Relaxed structures: SiGe5N8

One point defect at a time was put into SiGe5N8: N vacancy (site 1 of 8); N vacancy (site 4 of 8). The perfect cell has 28 atoms. Its lattice was held, and the atoms relaxed.

A neutral N vacancy (site 1 of 8) in SiGe5N8 (Pm), 28-atom cell, spin-polarized, relaxed in PBE (GPAW):
27
Lattice="6.1818 0 0 0 4.0209 -6.9942 0 8.0822 -0.0007" pbc="T T T"
N 0.797 9.479 -6.735
N 3.839 9.479 -6.735
Ge 5.409 9.522 -5.771
Ge 2.318 9.547 -5.632
Si 2.318 6.214 -5.351
Si 5.409 6.391 -5.381
N 2.318 3.198 -4.87
N 0.738 5.593 -4.868
N 3.899 5.593 -4.868
N 5.409 2.972 -4.706
N 5.409 7.996 -4.695
Ge 0.758 3.839 -4.126
Ge 3.878 3.839 -4.126
Ge 2.318 8.252 -3.179
Ge 5.409 8.31 -2.852
N 0.808 9.204 -2.461
N 3.828 9.204 -2.461
N 0.779 4.029 -2.282
N 3.857 4.029 -2.282
N 2.318 6.685 -2.054
N 5.409 6.642 -2.032
Ge 0.794 5.756 -1.578
Ge 3.842 5.756 -1.578
Ge 0.783 2.518 -1.195
Ge 3.853 2.518 -1.195
N 5.409 2.414 -0.148
N 2.318 2.464 -0.084

A neutral N vacancy (site 4 of 8) in SiGe5N8 (Pm), 28-atom cell, spin-polarized, relaxed in PBE (GPAW):
27
Lattice="6.1818 0 0 0 4.0209 -6.9942 0 8.0822 -0.0007" pbc="T T T"
N 0.773 9.524 -6.809
N 3.864 9.505 -6.812
Ge 2.319 9.483 -5.803
Ge 5.409 9.483 -5.803
Si 2.317 6.381 -5.333
Si 5.41 6.381 -5.333
N 0.773 5.567 -4.902
N 3.864 5.565 -4.896
N 2.319 2.918 -4.706
N 5.409 2.918 -4.706
N 2.328 8.009 -4.674
N 5.399 8.009 -4.674
Ge 0.773 3.813 -4.208
Ge 3.864 3.81 -4.17
Ge 2.26 8.404 -2.82
Ge 5.467 8.404 -2.82
N 0.773 3.962 -2.353
N 3.864 4.045 -2.324
N 3.864 9.197 -2.294
N 2.295 6.639 -2.132
N 5.432 6.639 -2.132
Ge 0.773 5.699 -1.66
Ge 3.864 5.776 -1.655
Ge 0.773 2.471 -1.208
Ge 3.864 2.586 -1.157
N 2.306 2.526 -0.106
N 5.421 2.526 -0.106
